K4Co7O16 (P21)

This crystal was derived from Li4Co7O16 (P21) by replacing Li by K.

We optimised the atoms and lattice with plane-wave r2SCAN in our DFT code, keeping the symmetry. For comparison we relaxed it with PBEsol (our DFT code).

Computing times, on virtual CPUs of a shared AMD EPYC server
Method | k-points | One run
r2SCAN (our DFT code) | 3×3×3 | 4.4 min on 16 CPUs
PBEsol (our DFT code) | 3×3×3 | 3.6 min on 8 CPUs
r2SCAN+rVV10 (our DFT code) | 3×3×3 | 1.9 min on 8 CPUs
HSE06 (our DFT code) | 2×2×2 | 3.7 min on 8 CPUs
CAM-B3LYP (our DFT code) | 2×2×2 | 3.6 min on 16 CPUs
One run is the wall time to compute the 54-atom cell from scratch, at fixed geometry with those k-points, plus any analysis of its bands, orbitals and charges, which differs between methods. Semilocal runs correct the energies, forces and stresses of HSE06 (our DFT code) and CAM-B3LYP (our DFT code) for a coarse k-mesh, and a single run's time leaves them out.

An atom moved by 1.5 Å as the cell relaxed, so its bonds may not be those that it was built with. The spins were started parallel, and another order may lie lower.

Method | Band gap (eV) | Formation energy (eV/atom) | Spin moment per atom (μB) | Volume per atom (Å³)
r2SCAN | 0.15 | −1.221 | 0.41 | 12.34
PBEsol | 0.00 | −1.098 | 0.41 | 12.31

The r2SCAN gap is so narrow that the bands may be crossed or inverted. CAM-B3LYP typically makes a semiconductor's gap 2.5 eV too wide. The hybrid CAM-B3LYP in our DFT code disagrees on the band gap, giving 4.64 eV. VdW-DF2 in the program VASP disagrees on the volume per atom, giving 13.48 Å³. Local-orbital PBEsol in the program CP2K has no result, as it didn't converge within the allowed steps.

At 0 K, PBEsol finds no imaginary vibration at the zone centre.

The crystal is monoclinic (P21). Its primitive cell in POSCAR format:
K4Co7O16
1.0
9.2099 0 0.0163
0 9.3539 0
-0.0399 0 7.7367
K O Co
8 32 14
Direct
0.2089 0.5021 0.646
0.9103 0.294 0.8317
0.0897 0.794 0.1683
0.7911 0.0021 0.354
0.638 0.4029 0.6772
0.4473 0.7232 0.6917
0.5527 0.2232 0.3083
0.362 0.9029 0.3228
0.1852 0.3268 0.916
0.2265 0.5611 0.1308
0.119 0.1368 0.6587
0.0708 0.9871 0.4073
0.1113 0.1808 0.1605
0.127 0.3816 0.3737
0.0429 0.9437 0.875
0.0811 0.7404 0.5885
0.9189 0.2404 0.4115
0.9571 0.4437 0.125
0.873 0.8816 0.6263
0.8887 0.6808 0.8395
0.9292 0.4871 0.5927
0.881 0.6368 0.3413
0.7735 0.0611 0.8692
0.8148 0.8268 0.084
0.6972 0.6525 0.574
0.7234 0.4287 0.3594
0.6341 0.8515 0.8519
0.5732 0.9923 0.0998
0.6141 0.7933 0.3152
0.6486 0.601 0.1019
0.532 0.071 0.6529
0.5732 0.2421 0.9421
0.4268 0.7421 0.0579
0.468 0.571 0.3471
0.3514 0.101 0.8981
0.3859 0.2933 0.6848
0.4268 0.4923 0.9002
0.3659 0.3515 0.1481
0.2766 0.9287 0.6406
0.3028 0.1525 0.426
0.0784 0.9259 0.6318
0.1087 0.1734 0.4062
0.1663 0.3849 0.1421
0.8337 0.8849 0.8579
0.8913 0.6734 0.5938
0.9216 0.4259 0.3682
0.8563 0.6074 0.0541
0.5769 0.0553 0.8774
0.6096 0.8057 0.0884
0.6724 0.6093 0.3501
0.3276 0.1093 0.6499
0.3904 0.3057 0.9116
0.4231 0.5553 0.1226
0.1437 0.1074 0.9459